Relaxed structures: Ta2CrS6

One point defect at a time was put into Ta2CrS6: S vacancy (next to 1 Cr and 2 Ta); S vacancy (next to 2 Cr and 1 Ta); Ta vacancy. The perfect cell has 36 atoms. Its lattice was held, and the atoms relaxed.

Ta2CrS6 (C2/m), spin-polarized, relaxed in rVV10:
{"group": "C2/m", "cell": {"a": 15.482, "b": 3.428, "c": 7.154, "beta": 107.53}, "sites": [["Cr", "2a", 0, 0, 0], ["S", "4i", 0.0057, 0.5, 0.764], ["S", "4i", 0.1633, 0, 0.0784], ["S", "4i", 0.1684, 0, 0.5813], ["Ta", "4i", 0.155, 0.5, 0.3212]]}

Ta2CrS6 (C2/m), spin-polarized, relaxed in r2SCAN+rVV10:
{"group": "C2/m", "cell": {"a": 15.467, "b": 3.391, "c": 7.148, "beta": 107.79}, "sites": [["Cr", "2a", 0, 0, 0], ["S", "4i", 0.0026, 0.5, 0.7631], ["S", "4i", 0.1627, 0, 0.0822], ["S", "4i", 0.1694, 0, 0.5823], ["Ta", "4i", 0.1576, 0.5, 0.3252]]}

A neutral S vacancy (next to 1 Cr and 2 Ta) in Ta2CrS6 (C2/m), 36-atom cell, spin-polarized, relaxed in rVV10:
35
Lattice="-5.1815 1.7138 -7.1342 -7.7282 -5.1414 -0.4488 -2.5467 6.8553 6.6854" pbc="T T T"
Ta -11.332 -1.351 -5.005
S -8.952 -1.713 -4.48
S -8.854 1.719 -4.461
S -11.852 0.189 -3.398
S -3.997 1.704 -3.29
Ta -9.241 3.502 -2.77
Ta -9.246 0.048 -2.655
Ta -9.334 -3.528 -2.646
S -14.704 1.766 -2.463
S -6.99 -0.017 -2.04
S -7.003 3.427 -2.042
S -10.034 -1.716 -1.113
S -10.026 1.754 -1.115
S -10.028 5.154 -1.096
S -2.58 -0.001 -0.684
Cr -7.697 -1.73 -0.456
Cr -7.721 1.701 -0.471
Cr -7.694 5.145 -0.474
S -5.343 1.684 0.088
S -5.398 5.139 0.248
S -5.399 -1.746 0.267
S -8.233 -3.544 1.01
S -8.252 6.958 1.01
S -8.403 -0.004 1.102
S -8.414 3.424 1.083
Ta -6.138 0.164 1.807
Ta -6.148 3.221 1.773
S -11.499 1.711 2.145
Ta -6.176 6.475 2.088
S -3.693 3.467 2.674
S -6.624 1.712 3.635
S -6.669 4.936 3.692
Ta -4.092 5.229 4.519
S -9.57 3.391 4.647
Cr -2.84 6.858 6.316

A neutral S vacancy (next to 2 Cr and 1 Ta) in Ta2CrS6 (C2/m), 36-atom cell, spin-polarized, relaxed in rVV10:
35
Lattice="-5.1815 1.7138 -7.1342 -7.7282 -5.1414 -0.4488 -2.5467 6.8553 6.6854" pbc="T T T"
Cr -5.206 1.646 -7.013
Ta -11.238 -1.499 -5.429
S -8.813 1.723 -4.49
S -8.865 -1.768 -4.42
S -11.749 0.019 -3.565
S -4.275 1.701 -3.202
Ta -9.846 -3.466 -2.962
Ta -9.316 0.12 -2.694
Ta -9.261 3.465 -2.703
S -14.766 1.761 -2.461
S -7.043 -0.039 -2.018
S -6.998 3.421 -2.028
S -9.947 -1.772 -1.165
S -10.048 1.737 -1.068
S -10.05 5.133 -1.06
S -2.265 0.034 -0.703
Cr -7.707 5.12 -0.455
Cr -7.707 1.721 -0.435
Cr -7.729 -1.628 -0.324
S -13.192 3.422 -0.168
S -5.361 -1.629 0.135
S -5.346 5.056 0.133
S -5.361 1.721 0.159
S -8.364 -3.398 1.113
S -8.408 3.417 1.114
S -8.375 0.052 1.175
S -8.4 6.768 1.162
Ta -6.139 3.349 1.829
Ta -6.103 6.578 1.773
Ta -6.079 0.19 1.903
S -11.419 1.737 2.236
S -3.638 3.425 2.643
S -6.61 5.09 3.611
S -6.617 1.746 3.67
Ta -4.114 5.03 4.432

A neutral S vacancy (next to 2 Cr and 1 Ta) in Ta2CrS6 (C2/m), 36-atom cell, spin-polarized, relaxed in r2SCAN+rVV10:
35
Lattice="-5.1616 1.6956 -7.1048 -7.7214 -5.0869 -0.4304 -2.5598 6.7825 6.6744" pbc="T T T"
Cr -5.178 1.65 -6.988
Ta -11.169 -1.466 -5.374
S -8.803 1.716 -4.494
S -8.889 -1.759 -4.345
S -11.73 0.033 -3.542
S -4.253 1.682 -3.185
Ta -9.869 -3.431 -2.876
Ta -9.362 0.214 -2.72
Ta -9.287 3.406 -2.71
S -7.109 -0.037 -2.015
S -7.037 3.389 -2.014
S -7.093 6.829 -2
S -9.934 -1.721 -1.161
S -10.03 1.735 -1.034
S -10.019 5.065 -1.031
S -2.238 0.008 -0.708
Cr -7.699 1.701 -0.426
Cr -7.697 5.067 -0.44
Cr -7.734 -1.628 -0.338
S -13.183 3.383 -0.097
S -5.364 -1.612 0.158
S -5.377 1.7 0.164
S -5.355 5.006 0.164
S -8.34 3.384 1.137
S -8.303 -3.36 1.158
S -8.329 0.052 1.186
S -8.333 6.696 1.196
Ta -6.061 6.499 1.803
Ta -6.063 0.204 1.909
Ta -6.088 3.281 1.866
S -11.448 1.732 2.305
S -3.64 3.371 2.614
S -6.591 5.031 3.614
S -6.607 1.727 3.672
Ta -4.165 4.888 4.384

A neutral Ta vacancy in Ta2CrS6 (C2/m), 36-atom cell, spin-polarized, relaxed in rVV10:
35
Lattice="-5.1815 1.7138 -7.1342 -7.7282 -5.1414 -0.4488 -2.5467 6.8553 6.6854" pbc="T T T"
Ta -11.181 -1.622 -5.049
S -8.885 -1.687 -4.497
S -8.914 1.683 -4.484
S -11.826 0.015 -3.5
S -4.14 1.685 -3.116
Ta -9.227 3.448 -2.842
Ta -9.337 -0.186 -2.618
S -7.057 -0.049 -2.077
S -7.023 3.39 -2.054
S -7.068 6.833 -2.046
S -7.163 -3.455 -1.939
S -10.036 1.727 -1.195
S -10.033 5.095 -1.202
S -10.049 -1.723 -1.083
S -2.318 -0.033 -0.646
Cr -7.728 -1.821 -0.536
Cr -7.761 1.667 -0.478
Cr -7.758 5.127 -0.45
S -13.125 3.433 -0.215
S -5.419 1.727 0.173
S -5.44 5.103 0.239
S -5.443 -1.762 0.255
S -8.316 -3.435 1.08
S -8.382 0.005 1.141
S -8.39 3.388 1.103
S -8.331 6.806 1.116
Ta -6.102 0.124 1.734
Ta -6.145 3.586 1.935
Ta -6.038 7.048 1.902
S -11.437 1.67 2.182
S -3.71 3.44 2.603
S -6.588 1.679 3.561
S -6.652 5.128 3.639
Ta -4.15 5.341 4.442
Cr -10.281 1.748 6.18

A neutral Ta vacancy in Ta2CrS6 (C2/m), 36-atom cell, spin-polarized, relaxed in r2SCAN+rVV10:
35
Lattice="-5.1616 1.6956 -7.1048 -7.7214 -5.0869 -0.4304 -2.5598 6.7825 6.6744" pbc="T T T"
Ta -11.173 -1.616 -5.026
S -8.897 -1.66 -4.464
S -8.912 1.664 -4.452
S -11.787 0.013 -3.481
S -4.117 1.668 -3.116
Ta -9.23 3.398 -2.817
Ta -9.335 -0.192 -2.607
S -7.079 -0.041 -2.052
S -7.044 3.357 -2.042
S -7.086 6.765 -2.026
S -7.16 -3.413 -1.909
S -10.012 1.711 -1.189
S -10.01 5.041 -1.2
S -10.03 -1.694 -1.078
S -2.302 -0.033 -0.657
Cr -7.72 -1.777 -0.489
Cr -7.749 1.659 -0.46
Cr -7.748 5.071 -0.439
S -13.129 3.394 -0.162
S -5.428 1.702 0.208
S -5.452 -1.744 0.283
S -5.45 5.051 0.265
S -8.296 -3.392 1.106
S -8.35 3.356 1.122
S -8.3 6.733 1.129
S -8.35 0.007 1.156
Ta -6.095 0.113 1.762
Ta -6.121 3.54 1.935
Ta -6.032 6.962 1.928
S -11.456 1.647 2.206
S -3.734 3.404 2.619
S -6.573 1.662 3.554
S -6.632 5.07 3.628
Ta -4.168 5.288 4.443
Cr -10.277 1.72 6.211
